Relaxed structures: CoNiPAs

In CoNiPAs, every Ni atom was replaced by Pd, Ir or Pt. Each began in the structure of CoNiPAs, and the atoms and the lattice relaxed within its symmetry.

CoPdPAs (Pmm2), unstable to distortion according to a learned potential, relaxed in PBEsol (VASP):
{"group": "Pmm2", "cell": {"a": 3.473, "b": 5.303, "c": 6.178}, "sites": [["As", "1b", 0, 0.5, 0.3034], ["As", "1d", 0.5, 0.5, 0.8558], ["Co", "2g", 0, 0.23, 0.9991], ["P", "1a", 0, 0, 0.6946], ["P", "1c", 0.5, 0, 0.143], ["Pd", "2h", 0.5, 0.2439, 0.5025]]}

CoIrPAs (Pmm2), unstable to distortion according to a learned potential, relaxed in PBEsol (VASP):
{"group": "Pmm2", "cell": {"a": 3.506, "b": 5.305, "c": 6.038}, "sites": [["As", "1b", 0, 0.5, 0.3124], ["As", "1d", 0.5, 0.5, 0.8544], ["Co", "2g", 0, 0.2287, 0.9994], ["Ir", "2h", 0.5, 0.2418, 0.5015], ["P", "1a", 0, 0, 0.6809], ["P", "1c", 0.5, 0, 0.1506]]}

CoPtPAs (Pmm2), unstable to distortion according to a learned potential, relaxed in PBEsol (VASP):
{"group": "Pmm2", "cell": {"a": 3.54, "b": 5.243, "c": 6.235}, "sites": [["As", "1b", 0, 0.5, 0.3043], ["As", "1d", 0.5, 0.5, 0.8587], ["Co", "2g", 0, 0.2332, 0.998], ["P", "1a", 0, 0, 0.6922], ["P", "1c", 0.5, 0, 0.1422], ["Pt", "2h", 0.5, 0.2455, 0.5034]]}

CoPtPAs (Pmm2), held on the lattice of CoNiPAs, relaxed in r2SCAN (VASP):
{"group": "Pmm2", "cell": {"a": 3.475, "b": 4.953, "c": 5.988}, "sites": [["As", "1b", 0, 0.5, 0.3056], ["As", "1d", 0.5, 0.5, 0.8636], ["Co", "2g", 0, 0.2374, 0.998], ["P", "1a", 0, 0, 0.6906], ["P", "1c", 0.5, 0, 0.1388], ["Pt", "2h", 0.5, 0.2465, 0.5027]]}

CoPtPAs (Pmm2), held on the lattice of CoNiPAs, relaxed in PBEsol (VASP):
{"group": "Pmm2", "cell": {"a": 3.462, "b": 4.906, "c": 5.975}, "sites": [["As", "1b", 0, 0.5, 0.3048], ["As", "1d", 0.5, 0.5, 0.864], ["Co", "2g", 0, 0.2378, 0.9978], ["P", "1a", 0, 0, 0.6911], ["P", "1c", 0.5, 0, 0.1388], ["Pt", "2h", 0.5, 0.2467, 0.5028]]}
